Relaxed structures: Si2CN4

The amount of Mn in Si2CN4 was varied, by putting it in place of one Si atom in cells of 28 and 14 atoms. In each cell the atoms and the lattice relaxed.

Si2CN4 (Aea2), relaxed in LDA (SIESTA):
{"group": "Aea2", "cell": {"a": 5.432, "b": 14.026, "c": 4.82}, "sites": [["C", "4a", 0, 0, 0.0517], ["N", "8b", 0.0244, 0.0866, 0.0589], ["N", "8b", 0.1244, 0.2265, 0.6503], ["Si", "8b", 0.0954, 0.2018, 0.9979]]}

Mn substituting for Si in Si2CN4 (Aea2), 12.5% Mn, spin-polarized, relaxed in HSE06 (VASP):
28
Lattice="-5.479 -0.0765 -4.8552 5.4875 0.377 -4.8749 -0.2861 -6.8765 -2.2178" pbc="T T T"
C -0.32 -6.517 -11.773
Si -0.686 -2.422 -9.643
N -0.49 -0.748 -9.418
C -2.978 -6.757 -9.266
N 0.61 -3.292 -8.938
N -2.165 -2.936 -8.884
Mn 0.427 -4.027 -7.24
Si -2.353 -2.664 -7.193
Si 3.138 -2.459 -7.224
C 2.654 0.323 -7.094
N -5.358 -5.781 -7.001
N 2.625 -0.873 -6.956
N -2.824 -1.066 -6.87
N 0.041 -5.717 -6.691
N -3.521 -3.73 -6.483
N 2 -3.513 -6.461
N 4.668 -2.749 -6.468
N -0.833 -2.956 -6.428
Si -3.39 -4.087 -4.802
Si 2.144 -3.89 -4.779
Si -0.667 -2.734 -4.738
N -3.113 -5.734 -4.519
N 2.637 -5.493 -4.538
C -0.051 0.019 -4.401
N -0.444 -1.116 -4.312
N 0.607 -3.649 -4.028
N -2.153 -3.201 -4.014
Si 0.438 -4.051 -2.357

Mn substituting for Si in Si2CN4 (Aea2), 12.5% Mn, spin-polarized, relaxed in PBEsol (Quantum ESPRESSO):
28
Lattice="-5.5023 -0.0458 -4.8728 5.5051 0.3459 -4.8882 -0.2479 -6.9082 -2.2263" pbc="T T T"
C -0.295 -6.551 -11.802
Si -0.679 -2.44 -9.676
N -0.491 -0.764 -9.428
C -2.959 -6.783 -9.298
N 0.616 -3.322 -8.969
N -2.168 -2.943 -8.923
Mn 0.45 -4.05 -7.264
Si 3.167 -2.491 -7.252
Si -2.341 -2.672 -7.223
C 2.656 0.308 -7.107
N -5.365 -5.771 -7.023
N 2.662 -0.898 -6.974
N -2.81 -1.07 -6.883
N 0.092 -5.708 -6.663
N -3.515 -3.74 -6.512
N 2.021 -3.551 -6.492
N -0.812 -2.973 -6.466
N 4.703 -2.786 -6.495
Si -3.395 -4.089 -4.821
Si 2.158 -3.93 -4.803
Si -0.649 -2.738 -4.768
N 2.648 -5.538 -4.557
N -3.127 -5.74 -4.514
C -0.023 0.042 -4.406
N -0.405 -1.11 -4.348
N 0.62 -3.667 -4.047
N -2.147 -3.194 -4.039
Si 0.456 -4.07 -2.369

Mn substituting for Si in Si2CN4 (Aea2), 25% Mn, spin-polarized, relaxed in HSE06 (VASP):
14
Lattice="-0.0301 -0.1096 4.8742 5.5377 0.4168 -0.0439 0.5144 6.9186 2.2829" pbc="T T T"
Si 2.599 2.986 2.316
Si 5.255 4.513 2.339
C 2.736 0.161 2.619
N 2.951 1.344 2.583
C 5.868 7.262 2.565
N 5.339 6.183 2.663
N 1.08 3.304 3.054
N 3.804 3.941 3.087
Mn 0.85 2.618 4.774
Si 3.565 4.306 4.751
N 3.025 5.897 4.99
N 0.309 0.903 5.105
N 2.444 3.226 5.498
N 5.089 4.098 5.53

Mn substituting for Si in Si2CN4 (Aea2), 25% Mn, spin-polarized, relaxed in PBEsol (Quantum ESPRESSO):
14
Lattice="-0.0365 -0.1805 4.904 5.5527 0.3223 -0.0599 0.3922 6.9007 2.1948" pbc="T T T"
Si 2.516 2.904 2.243
Si 5.205 4.395 2.285
N 2.874 1.257 2.488
C 5.806 7.175 2.52
C 2.728 0.063 2.61
N 5.324 6.064 2.643
N 1.008 3.247 3.007
N 3.738 3.841 3.031
Mn 0.762 2.57 4.732
Si 3.501 4.181 4.708
N 2.961 5.771 4.982
N 0.301 0.885 5.173
N 2.372 3.09 5.447
N 5.025 3.937 5.491

Mn substituting for Si in Si2CN4 (Aea2), 25% Mn, spin-polarized, relaxed in r2SCAN (VASP):
14
Lattice="-0.0233 -0.085 4.8717 5.5237 0.4777 -0.0328 0.5948 6.9102 2.3176" pbc="T T T"
Si 2.645 3.012 2.339
Si 5.278 4.577 2.357
C 2.728 0.204 2.641
N 3.02 1.376 2.644
C 5.934 7.312 2.599
N 5.351 6.253 2.684
N 1.116 3.313 3.064
N 3.831 3.997 3.105
Mn 0.903 2.629 4.791
Si 3.595 4.358 4.771
N 3.021 5.942 5.017
N 0.366 0.905 5.106
N 2.503 3.255 5.519
N 5.127 4.19 5.545

Mn substituting for Si in Si2CN4 (Aea2), 25% Mn, spin-polarized, relaxed in LDA (SIESTA):
14
Lattice="-0.0353 -0.1854 4.8419 5.4583 0.4244 -0.0564 0.5158 6.8462 2.1579" pbc="T T T"
N 0.383 1.076 0.335
Si 2.566 2.901 2.187
Si 5.188 4.487 2.233
N 2.97 1.279 2.494
C 5.835 7.237 2.524
N 5.287 6.139 2.634
N 1.061 3.212 2.945
N 3.733 3.901 2.954
Mn 0.818 2.532 4.642
Si 3.485 4.207 4.624
C 3.186 6.943 4.757
N 2.881 5.762 4.935
N 2.42 3.051 5.337
N 5.022 4.031 5.383
